Relaxed structures from a DFT study of Pt on Mg's site in MgO (Fm-3m); neutral

They can include metastable forms, forms that only their symmetry keeps from distorting, and reference structures, such as a clean host or a free molecule. Many lattices were held, and may come from another functional.

A supercell with the defect (31 Mg, 32 O and 1 Pt atoms, net moment 2 μB), relaxed in r2SCAN:
64
Lattice="0 8.3859 0 -8.3859 0 0 0 0 8.3859" pbc="T T T"
O -6.164 0 0
Mg -4.193 0 0
O -2.221 0 0
Pt 0 -0.001 0
Mg -6.278 2.107 0
O -4.193 2.109 0
Mg -2.107 2.107 0
O 0 2.221 0
O -6.276 4.193 0
Mg -4.192 4.193 0
O -2.109 4.192 0
Mg 0 4.192 0
O 0 6.164 0
Mg -6.278 6.278 0
O -4.193 6.276 0
Mg -2.107 6.278 0
Mg -6.278 0 2.108
O -4.193 0 2.11
Mg -2.107 0 2.108
O -6.294 2.091 2.091
Mg -4.193 2.096 2.096
O -2.091 2.091 2.091
Mg 0 2.107 2.108
Mg -6.289 4.193 2.096
O -4.193 4.193 2.1
Mg -2.096 4.193 2.096
O 0 4.193 2.11
O -6.294 6.294 2.091
Mg -4.193 6.289 2.096
O -2.091 6.294 2.091
Mg 0 6.278 2.108
O 0 0 2.222
O -6.276 0 4.193
Mg -4.193 0 4.193
O -2.109 0 4.193
Mg 0 0 4.193
Mg -6.289 2.096 4.193
O -4.193 2.1 4.193
Mg -2.096 2.096 4.193
O 0 2.109 4.193
O -6.285 4.193 4.193
Mg -4.193 4.193 4.193
O -2.1 4.193 4.193
Mg 0 4.193 4.193
Mg -6.289 6.289 4.193
O -4.193 6.285 4.193
Mg -2.096 6.289 4.193
O 0 6.276 4.193
O 0 0 6.164
Mg -6.278 0 6.278
O -4.193 -0.001 6.276
Mg -2.107 -0.001 6.278
O -6.294 2.091 6.295
Mg -4.193 2.096 6.29
O -2.091 2.091 6.295
Mg 0 2.107 6.278
Mg -6.289 4.192 6.29
O -4.193 4.193 6.286
Mg -2.096 4.192 6.29
O 0 4.192 6.276
O -6.294 6.294 6.295
Mg -4.193 6.289 6.29
O -2.091 6.294 6.295
Mg 0 6.278 6.278

A supercell with the defect (107 Mg, 108 O and 1 Pt atoms, net moment 2 μB), relaxed in r2SCAN:
216
Lattice="0 12.5789 0 -12.5789 0 0 0 0 12.5789" pbc="T T T"
O -10.345 0 0
Mg -8.341 0 0
O -6.289 0 0
Mg -4.238 0 0
O -2.234 0 0
Pt 0 0 0
Mg -10.471 2.108 0
O -8.373 2.107 0
Mg -6.289 2.108 0
O -4.205 2.106 0
Mg -2.107 2.107 0
O 0 2.234 0
O -10.472 4.205 0
Mg -8.381 4.197 0
O -6.289 4.198 0
Mg -4.197 4.197 0
O -2.107 4.205 0
Mg 0 4.237 0
Mg -10.47 6.289 0
O -8.38 6.289 0
Mg -6.289 6.289 0
O -4.199 6.289 0
Mg -2.108 6.289 0
O 0 6.289 0
Mg 0 8.341 0
O -10.472 8.373 0
Mg -8.381 8.381 0
O -6.289 8.38 0
Mg -4.197 8.381 0
O -2.107 8.373 0
O 0 10.345 0
Mg -10.471 10.471 0
O -8.373 10.472 0
Mg -6.289 10.47 0
O -4.205 10.472 0
Mg -2.108 10.471 0
Mg -10.471 0 2.108
O -8.373 0 2.107
Mg -6.289 0 2.108
O -4.205 0 2.107
Mg -2.108 0 2.108
O -10.486 2.092 2.092
Mg -8.382 2.097 2.097
O -6.289 2.099 2.099
Mg -4.196 2.097 2.097
O -2.092 2.092 2.093
Mg 0 2.108 2.108
Mg -10.481 4.197 2.097
O -8.385 4.193 2.099
Mg -6.289 4.195 2.099
O -4.193 4.193 2.098
Mg -2.097 4.197 2.097
O 0 4.205 2.107
O -10.48 6.289 2.099
Mg -8.384 6.289 2.099
O -6.289 6.289 2.099
Mg -4.194 6.289 2.099
O -2.098 6.289 2.099
Mg 0 6.289 2.109
Mg -10.482 8.382 2.097
O -8.385 8.386 2.098
Mg -6.289 8.384 2.099
O -4.193 8.386 2.098
Mg -2.097 8.382 2.097
O 0 8.373 2.107
O -10.486 10.486 2.092
Mg -8.382 10.482 2.097
O -6.289 10.48 2.098
Mg -4.196 10.482 2.097
O -2.092 10.486 2.092
Mg 0 10.471 2.108
O 0 0 2.234
O -10.472 0 4.205
Mg -8.381 0 4.197
O -6.289 0 4.199
Mg -4.197 0 4.197
O -2.107 0 4.206
Mg 0 0 4.238
Mg -10.482 2.097 4.197
O -8.385 2.098 4.193
Mg -6.289 2.099 4.195
O -4.193 2.098 4.193
Mg -2.097 2.097 4.197
O 0 2.107 4.206
O -10.48 4.193 4.193
Mg -8.385 4.194 4.194
O -6.289 4.194 4.194
Mg -4.193 4.193 4.194
O -2.098 4.193 4.193
Mg 0 4.197 4.198
Mg -10.48 6.289 4.195
O -8.385 6.289 4.194
Mg -6.289 6.289 4.194
O -4.194 6.289 4.194
Mg -2.099 6.289 4.195
O 0 6.289 4.199
O -10.48 8.386 4.193
Mg -8.385 8.385 4.193
O -6.289 8.385 4.194
Mg -4.193 8.385 4.193
O -2.098 8.385 4.193
Mg 0 8.381 4.197
Mg -10.482 10.482 4.196
O -8.386 10.48 4.193
Mg -6.289 10.48 4.194
O -4.193 10.48 4.193
Mg -2.097 10.482 4.197
O 0 10.472 4.205
Mg -10.47 0 6.289
O -8.38 0 6.289
Mg -6.289 0 6.289
O -4.199 0 6.289
Mg -2.108 0 6.289
O 0 0 6.289
O -10.48 2.098 6.29
Mg -8.384 2.099 6.29
O -6.289 2.099 6.29
Mg -4.194 2.098 6.29
O -2.098 2.098 6.29
Mg 0 2.108 6.29
Mg -10.48 4.194 6.29
O -8.385 4.194 6.29
Mg -6.289 4.194 6.29
O -4.194 4.194 6.29
Mg -2.098 4.194 6.29
O 0 4.198 6.29
O -10.48 6.289 6.289
Mg -8.384 6.289 6.289
O -6.289 6.289 6.289
Mg -4.194 6.289 6.289
O -2.099 6.289 6.289
Mg 0 6.289 6.289
Mg -10.48 8.384 6.289
O -8.385 8.385 6.289
Mg -6.289 8.385 6.289
O -4.194 8.385 6.289
Mg -2.099 8.384 6.289
O 0 8.38 6.289
O -10.48 10.48 6.289
Mg -8.384 10.48 6.289
O -6.289 10.48 6.289
Mg -4.195 10.48 6.289
O -2.099 10.48 6.289
Mg 0 10.47 6.289
Mg 0 0 8.341
O -10.472 0 8.373
Mg -8.381 0 8.381
O -6.289 0 8.38
Mg -4.197 0 8.381
O -2.107 0 8.373
Mg -10.481 2.097 8.382
O -8.385 2.098 8.386
Mg -6.289 2.098 8.384
O -4.193 2.098 8.386
Mg -2.097 2.097 8.382
O 0 2.106 8.374
O -10.48 4.193 8.386
Mg -8.385 4.193 8.385
O -6.289 4.194 8.385
Mg -4.193 4.193 8.385
O -2.098 4.193 8.386
Mg 0 4.197 8.382
Mg -10.48 6.289 8.384
O -8.385 6.289 8.385
Mg -6.289 6.289 8.385
O -4.194 6.289 8.385
Mg -2.099 6.289 8.384
O 0 6.289 8.38
O -10.48 8.385 8.386
Mg -8.385 8.385 8.385
O -6.289 8.385 8.385
Mg -4.193 8.385 8.385
O -2.098 8.385 8.385
Mg 0 8.381 8.381
Mg -10.482 10.482 8.382
O -8.386 10.48 8.386
Mg -6.289 10.48 8.384
O -4.193 10.48 8.385
Mg -2.097 10.481 8.382
O 0 10.472 8.373
O 0 0 10.345
Mg -10.471 0 10.471
O -8.373 0 10.472
Mg -6.289 0 10.47
O -4.205 0 10.472
Mg -2.108 0 10.471
O -10.486 2.092 10.487
Mg -8.382 2.097 10.482
O -6.289 2.098 10.48
Mg -4.196 2.097 10.482
O -2.092 2.092 10.487
Mg 0 2.107 10.471
Mg -10.481 4.196 10.482
O -8.385 4.193 10.481
Mg -6.289 4.194 10.48
O -4.193 4.193 10.481
Mg -2.097 4.196 10.482
O 0 4.205 10.472
O -10.48 6.289 10.48
Mg -8.384 6.289 10.48
O -6.289 6.289 10.48
Mg -4.194 6.289 10.48
O -2.099 6.289 10.48
Mg 0 6.289 10.47
Mg -10.482 8.382 10.482
O -8.386 8.385 10.48
Mg -6.289 8.384 10.48
O -4.193 8.385 10.48
Mg -2.097 8.382 10.482
O 0 8.373 10.472
O -10.486 10.486 10.486
Mg -8.382 10.482 10.482
O -6.289 10.48 10.48
Mg -4.197 10.481 10.482
O -2.092 10.486 10.486
Mg 0 10.471 10.471

A supercell with the defect (31 Mg, 32 O and 1 Pt atoms, net moment 2 μB), relaxed in HSE06 with r2SCAN's correction to the forces for the k-mesh:
64
Lattice="0 8.3936 0 -8.3936 0 0 0 0 8.3936" pbc="T T T"
O -6.178 0 0
Mg -4.197 0 0
O -2.216 0 0
Pt 0 -0.001 0
Mg -6.284 2.109 0
O -4.196 2.111 0
Mg -2.109 2.109 0
O 0 2.215 0
O -6.282 4.196 0
Mg -4.196 4.196 0
O -2.111 4.196 0
Mg 0 4.196 0
O 0 6.177 0
Mg -6.284 6.284 0
O -4.196 6.282 0
Mg -2.109 6.284 0
Mg -6.284 0 2.11
O -4.196 0 2.111
Mg -2.109 0 2.11
O -6.3 2.093 2.093
Mg -4.196 2.098 2.098
O -2.093 2.093 2.093
Mg 0 2.109 2.11
Mg -6.295 4.196 2.098
O -4.196 4.196 2.102
Mg -2.098 4.196 2.098
O 0 4.196 2.111
O -6.3 6.3 2.093
Mg -4.196 6.295 2.098
O -2.093 6.3 2.093
Mg 0 6.284 2.11
O 0 0 2.216
O -6.282 0 4.197
Mg -4.196 0 4.197
O -2.111 0 4.197
Mg 0 0 4.197
Mg -6.295 2.098 4.197
O -4.196 2.102 4.197
Mg -2.098 2.098 4.197
O 0 2.111 4.197
O -6.291 4.196 4.197
Mg -4.196 4.196 4.197
O -2.102 4.196 4.197
Mg 0 4.196 4.197
Mg -6.295 6.295 4.197
O -4.196 6.291 4.197
Mg -2.098 6.295 4.197
O 0 6.282 4.197
O 0 0 6.178
Mg -6.284 0 6.284
O -4.196 0 6.282
Mg -2.109 0 6.284
O -6.3 2.093 6.3
Mg -4.196 2.098 6.295
O -2.093 2.093 6.3
Mg 0 2.109 6.284
Mg -6.295 4.196 6.295
O -4.196 4.196 6.291
Mg -2.098 4.196 6.295
O 0 4.196 6.282
O -6.3 6.3 6.3
Mg -4.196 6.295 6.295
O -2.093 6.3 6.3
Mg 0 6.284 6.284

A supercell with the defect (31 Mg, 32 O and 1 Pt atoms, net moment 2 μB), relaxed in PBEsol with r2SCAN's correction to the forces for the k-mesh:
64
Lattice="0 8.4158 0 -8.4158 0 0 0 0 8.4158" pbc="T T T"
O -6.193 0 0
Mg -4.208 0 0
O -2.222 0 0
Pt 0 -0.001 0
Mg -6.303 2.112 0
O -4.208 2.115 0
Mg -2.112 2.112 0
O 0 2.222 0
O -6.3 4.207 0
Mg -4.207 4.207 0
O -2.115 4.207 0
Mg 0 4.207 0
O 0 6.193 0
Mg -6.303 6.303 0
O -4.207 6.3 0
Mg -2.112 6.303 0
Mg -6.303 0 2.112
O -4.208 0 2.115
Mg -2.112 0 2.112
O -6.317 2.098 2.099
Mg -4.208 2.103 2.103
O -2.098 2.098 2.099
Mg 0 2.112 2.112
Mg -6.312 4.207 2.103
O -4.207 4.208 2.107
Mg -2.103 4.207 2.103
O 0 4.207 2.115
O -6.317 6.317 2.099
Mg -4.207 6.312 2.103
O -2.098 6.317 2.099
Mg 0 6.303 2.112
O 0.001 0 2.223
O -6.3 0 4.208
Mg -4.207 0 4.208
O -2.115 0 4.208
Mg 0 0 4.208
Mg -6.312 2.103 4.208
O -4.207 2.107 4.208
Mg -2.103 2.103 4.208
O 0 2.115 4.208
O -6.308 4.207 4.208
Mg -4.207 4.208 4.208
O -2.107 4.207 4.208
Mg 0 4.207 4.208
Mg -6.312 6.312 4.208
O -4.207 6.308 4.208
Mg -2.103 6.312 4.208
O 0 6.3 4.208
O 0 0 6.194
Mg -6.303 0 6.304
O -4.208 0 6.301
Mg -2.112 0 6.304
O -6.317 2.098 6.317
Mg -4.208 2.103 6.312
O -2.098 2.098 6.317
Mg 0 2.112 6.304
Mg -6.312 4.207 6.312
O -4.207 4.207 6.309
Mg -2.103 4.207 6.312
O 0 4.207 6.301
O -6.317 6.317 6.317
Mg -4.208 6.312 6.312
O -2.098 6.317 6.317
Mg 0 6.303 6.304
